La2Cu2GeGa (P-6m2)

La2Cu2GeGa was built from La2Cu2GeSn (P-6m2) by replacing Sn by Ga.

Method
The geometry is from r2SCAN (our DFT code, 500 eV cutoff) under symmetry constraints. Values from PBEsol (our DFT code) follow a separate relaxation.

Computing times, on virtual CPUs of a shared AMD EPYC server
Method | k-points | One run
r2SCAN (our DFT code) | 11×11×5 | 59 s on 1 CPU
PBEsol (our DFT code) | 11×11×5 | 31 s on 1 CPU
r2SCAN (our DFT code, second run) | 11×11×5 | 36 s on 1 CPU
HSE06 (our DFT code) | 9×9×4 | 60 s on 6 CPUs
HSEsol (our DFT code) | 9×9×4 | 58 s on 6 CPUs
One run is the wall time to compute the 6-atom cell from scratch, at fixed geometry with those k-points, plus any analysis of its bands, orbitals and charges, which differs between methods.

The plasma energy is the unscreened one, from the bands' slopes on the Fermi surface, which was sampled on a fine grid of its own, and not on the k-mesh. It is not the plasmon's energy, which is shifted by transitions between bands. Among metals that have been measured, Drude fits to optical data mostly come within 10% of such values for simple and noble metals. They are up to about 40% lower for transition metals and their compounds, and lower still for strongly correlated ones. The mean over directions is a root mean square, and can be far from the value in any one direction: here the values in the basal plane and along c differ by a factor of up to 2.0. The product ρλ of resistivity and mean free path follows from the Fermi surface alone, which was sampled on a fine grid of its own, and not on the k-mesh. It assumes one mean free path λ for all electrons, and gives neither ρ nor λ by itself. The smaller it is, the less resistivity a thin film's or wire's surfaces add. As a guide to real films it is rough: among metals that have been measured, fits to resistivity against thickness match it for some, and are larger for most, at times tenfold. The mean over directions is a harmonic one, and can be far from the value in any one direction: here the values in the basal plane and along c differ by a factor of up to 3.4.

Structure
{"space_group": "P-6m2 (No. 187)", "abc_angstrom": [4.285, 4.285, 8.45], "angles": [90, 90, 120], "sites": [["Cu", "1c", 0.3333, 0.6667, 0], ["Cu", "1f", 0.6667, 0.3333, 0.5], ["Ge", "1e", 0.6667, 0.3333, 0], ["Ga", "1d", 0.3333, 0.6667, 0.5], ["La", "2g", 0, 0, 0.2459]]}

Properties
Property | Method and value
Formation energy (eV/atom) | r2SCAN gives −0.603, PBEsol gives −0.533
Volume per atom (Å³) | r2SCAN gives 22.40, PBEsol gives 21.52
Drude plasma energy (mean over directions), in eV | r2SCAN gives 3.20, PBEsol gives 3.15
Resistivity times mean free path, ρλ (mean over directions), in 10⁻¹⁶ Ω m² | r2SCAN gives 20.4, PBEsol gives 16.5

It has no band gap in r2SCAN, and the states at the Fermi level are mainly La d and Ga p. It has none in HSE06 or HSEsol either. PBEsol in the program GPAW has no result, as it didn't converge within the allowed steps. LDA in the program GPAW has no result, as it didn't converge within the allowed steps.

Stability
At 0 K, PBEsol finds no imaginary vibration in a supercell of 192 atoms.